Computed properties of NaAlAsH (P63mc)

The starting structure is a calculated one from the Alexandria database (agm005191419).

Structure relaxed by r2SCAN in our DFT code. Relaxed separately: the hybrid HSE06 (VASP), PBEsol (Quantum ESPRESSO) and the machine-learned potential PET-MAD-S 1.6.

Computing times, on virtual CPUs of a shared AMD EPYC server
Method | k-points | One run
r2SCAN (our DFT code) | 8×8×3 | 23 s on 1 CPU
PBEsol (Quantum ESPRESSO) | 8×8×3 | not given
rSCAN (GPAW) | 8×8×3 | not given
PBE0 (our DFT code) | 4×4×2 | 40 s on 1 CPU
HSE06 (VASP) | 4×4×2 | not given
PET-MAD-S 1.6 | n/a | under 1 s on 1 CPU
One run is the wall time to compute the 8-atom cell from scratch, at fixed geometry with those k-points, plus any analysis of its bands, orbitals and charges, which differs between methods. Semilocal runs correct the energies, forces and stresses of PBE0 (our DFT code) and HSE06 (VASP) for a coarse k-mesh, and a single run's time leaves them out.

The HSE06 k-mesh is coarse, which can put its gap about 0.05 eV off.

Property | r2SCAN | HSE06 | PBEsol | PET-MAD-S 1.6
Band gap (eV) | 2.50 | 2.81 | 1.93 | n/a
Formation energy (eV/atom) | −0.555 | −0.520 | −0.411 | −0.539
Volume per atom (Å³) | 18.58 | 18.73 | 18.50 | 18.69
Mean static permittivity | 10.0 | n/a | 11.2 | n/a
Bulk modulus (GPa) | n/a | n/a | 37 | 37
Harmonic-mean electron mass (m_e) | 0.340 | 0.341 | 0.330 | n/a
Mean electronic permittivity | 5.74 | n/a | 6.73 | n/a

In r2SCAN the gap is indirect; the valence edge is mainly As p. HLE16 in the program VASP disagrees on the harmonic-mean electron mass, giving 0.193 m_e.

At 0 K, r2SCAN finds no imaginary vibration at the zone centre.

data_NaAlAsH
_symmetry_space_group_name_H-M 'P63mc'
_symmetry_Int_Tables_number 186
_cell_length_a 3.985
_cell_length_b 3.985
_cell_length_c 10.813
_cell_angle_alpha 90
_cell_angle_beta 90
_cell_angle_gamma 120
loop_
_atom_site_label
_atom_site_fract_x
_atom_site_fract_y
_atom_site_fract_z
H1 0 0 0.0771
Na1 0.6667 0.3333 0.4991
Al1 0 0 0.2303
As1 0.3333 0.6667 0.3074

Na has 3 H at 2.45 Å; Al has 3 As at 2.45 and 1 H at 1.66 Å.